Relaxed structures: RuPtAl2

The Ru and Pt atoms of RuPtAl2 were arranged in different patterns on the sites that they share. All patterns used one cell of 16 atoms with 8 of these sites, and the atoms and the lattice relaxed.

RuPtAl2 (P4/mmm), P4/mmm order with 67% unlike pairs, relaxed in r2SCAN (VASP):
{"group": "P4/mmm", "cell": {"a": 4.181, "c": 3.112}, "sites": [["Al", "2e", 0, 0.5, 0.5], ["Pt", "1c", 0.5, 0.5, 0], ["Ru", "1a", 0, 0, 0]]}

RuPtAl2 (P4/mmm), P4/mmm order with 67% unlike pairs, relaxed in PBEsol (VASP):
{"group": "P4/mmm", "cell": {"a": 4.171, "c": 3.11}, "sites": [["Al", "2e", 0, 0.5, 0.5], ["Pt", "1c", 0.5, 0.5, 0], ["Ru", "1a", 0, 0, 0]]}

RuPtAl2 (Cmcm), relaxed in r2SCAN (VASP):
{"group": "Cmcm", "cell": {"a": 5.972, "b": 8.53, "c": 4.267}, "sites": [["Al", "8g", 0.2424, 0.1214, 0.25], ["Pt", "4c", 0, 0.3726, 0.25], ["Ru", "4c", 0, 0.1279, 0.75]]}

RuPtAl2 (Cmcm), relaxed in PBEsol (VASP):
{"group": "Cmcm", "cell": {"a": 5.959, "b": 8.518, "c": 4.26}, "sites": [["Al", "8g", 0.2424, 0.1215, 0.25], ["Pt", "4c", 0, 0.3728, 0.25], ["Ru", "4c", 0, 0.1281, 0.75]]}

RuPtAl2 (Fmm2), relaxed in PBEsol (VASP):
{"group": "Fmm2", "cell": {"a": 6.039, "b": 12.074, "c": 11.885}, "sites": [["Al", "16e", 0.2414, 0.1249, 0.3712], ["Al", "16e", 0.2474, 0.1264, 0.1288], ["Pt", "4a", 0, 0, 0.7501], ["Pt", "4a", 0, 0, 0.9997], ["Pt", "8c", 0, 0.2482, 0.4999], ["Ru", "4a", 0, 0, 0.2483], ["Ru", "4a", 0, 0, 0.5019], ["Ru", "8c", 0, 0.2477, 0.7502]]}

RuPtAl2 (Pmmm), P4/mmm order with 33% unlike pairs, relaxed in r2SCAN (VASP):
{"group": "Pmmm", "cell": {"a": 3.039, "b": 3.053, "c": 5.897}, "sites": [["Al", "2t", 0.5, 0.5, 0.2344], ["Pt", "1c", 0, 0, 0.5], ["Ru", "1a", 0, 0, 0]]}

RuPtAl2 (Pmmm), P4/mmm order with 33% unlike pairs, relaxed in PBEsol (VASP):
{"group": "Pmmm", "cell": {"a": 3.034, "b": 3.049, "c": 5.88}, "sites": [["Al", "2t", 0.5, 0.5, 0.2348], ["Pt", "1c", 0, 0, 0.5], ["Ru", "1a", 0, 0, 0]]}
